Nb2VSnO8 (Imm2)

Nb2VSnO8 was modelled from SnO2 (P42/mnm) by replacing 25% of the Sn by V in an ordered pattern, then replacing 66.7% of the Sn by Nb in an ordered pattern.

Method
VASP relaxed the cell in r2SCAN, with PBE PAW potentials (O, V_sv, Nb_sv, Sn_d), a 520 eV cutoff, Gaussian smearing of 0.1 eV. A copy was also relaxed with PBEsol (VASP) and the machine-learned potential SevenNet-0.

Computing times, on virtual CPUs of a shared Intel Xeon server
Method | k-points | One run
r2SCAN (VASP) | 7×7×7 | 6.1 min on 12 CPUs
PBEsol (VASP) | 7×7×7 | 3 min on 8 CPUs
LAK (VASP) | 7×7×7 | 8.8 min on 6 CPUs
HSEsol (VASP) | 4×4×4 | 42 min on 16 CPUs
SevenNet-0 | n/a | under 1 s on 1 CPU
One run is the wall time to compute the 12-atom cell from scratch, at fixed geometry with those k-points, plus any analysis of its bands, orbitals and charges, which differs between methods.

r2SCAN tends to overstate a metal's moments. The spins were started parallel, and another order may lie lower.

Structure
data_Nb2VSnO8
_symmetry_space_group_name_H-M 'Imm2'
_symmetry_Int_Tables_number 44
_cell_length_a 6.703
_cell_length_b 6.71
_cell_length_c 6.224
_cell_angle_alpha 90
_cell_angle_beta 90
_cell_angle_gamma 90
loop_
_atom_site_label
_atom_site_fract_x
_atom_site_fract_y
_atom_site_fract_z
O1 0 0.1992 0.2387
O2 0 0.1968 0.755
O3 0.3022 0 0.0099
O4 0.3053 0 0.4892
V1 0 0.5 0.2515
Nb1 0.5 0 0.2524
Nb2 0 0 0.0115
Sn1 0 0 0.499

Properties
Property | Method and value
Formation energy (eV/atom) | r2SCAN gives −2.591, PBEsol gives −2.381
Spin moment per atom (μB) | r2SCAN gives 0.23, PBEsol gives 0.20
Volume per atom (Å³) | r2SCAN gives 11.66, PBEsol gives 11.51, SevenNet-0 gives 12.23
Bulk modulus (GPa) | SevenNet-0 gives 145

It has no band gap in r2SCAN, and the states at the Fermi level are mainly Nb d and V d.

Stability
At 0 K, SevenNet-0 finds no imaginary vibration at the zone centre.